Monoclinic TiWGeSi3 from first principles

This crystal was derived from TiMoGeSi3 (C2; itself made from TiSi2 by substitution) by replacing Mo by W.

Our DFT code relaxed the cell in r2SCAN, with our DFT code's soft PAW datasets, plane waves to 500 eV, Gaussian smearing of 0.1 eV. A copy was also relaxed with PBEsol (our DFT code).

Computing times, on virtual CPUs of a shared AMD EPYC server
Method | k-points | One run
r2SCAN (our DFT code) | 9×9×8 | 1.8 min on 1 CPU
PBEsol (our DFT code) | 9×9×8 | 57 s on 1 CPU
MS0 (VASP) | 9×9×8 | not given
MS2 (GPAW) | 9×9×8 | not given
HSE06 (our DFT code) | 7×7×7 | 1.9 min on 2 CPUs
One run is the wall time to compute the 6-atom cell from scratch, at fixed geometry with those k-points, plus any analysis of its bands, orbitals and charges, which differs between methods.

The plasma energy is the unscreened one, from the bands' slopes on the Fermi surface, which was sampled on a fine grid of its own, and not on the k-mesh. It is not the plasmon's energy, which is shifted by transitions between bands. Among metals that have been measured, Drude fits to optical data mostly come within 10% of such values for simple and noble metals. They are up to about 40% lower for transition metals and their compounds, and lower still for strongly correlated ones. The mean over directions is a root mean square. Spin-orbit coupling can matter with W: in tests on metals with 5d elements, it lowered the plasma energy by 5% typically and 17% at most. The resistivity is only the part that phonons cause in a perfect, ordered crystal, by the Boltzmann equation with harmonic phonons and no thermal expansion. In tests, half of 74 compounds measured 1.1 to 2 times r2SCAN's value, or 1.2 to 2.1 times PBEsol's, in part from their defects. A quarter measured more, carbides often several times as much, and a few about a third less than was computed. Spin-orbit coupling is left out, and can matter with W: in tests with Ta, W, Re, Ir and Pt, leaving it out put the resistivity 4 to 36% low. The mean over directions is the inverse of the mean conductivity, and is near a polycrystal's value.

The crystal is monoclinic (C2). Its primitive cell in POSCAR format:
TiWGeSi3
1.0
2.359 -4.2119 0.0039
2.359 4.2119 0.0039
-2.3521 0 4.2641
Si Ti Ge W
3 1 1 1
Direct
0.1567 0.8433 0
0.1017 0.8983 0.5
0.4018 0.5982 0.5
0.7476 0.2524 0.5
0.8403 0.1597 0
0.5019 0.4981 0

Method | Formation energy (eV/atom) | Volume per atom (Å³) | Resistivity from phonons at 300 K (mean over directions), in μΩ cm | Drude plasma energy (mean over directions), in eV
r2SCAN | −0.300 | 14.14 | 34.4 | 3.28
PBEsol | −0.443 | 13.95 | 30.4 | 3.55

It has no band gap in r2SCAN, and the states at the Fermi level are mainly Ti d and W d. It has none in HSE06 either.

At 0 K, r2SCAN finds no imaginary vibration in a supercell of 288 atoms.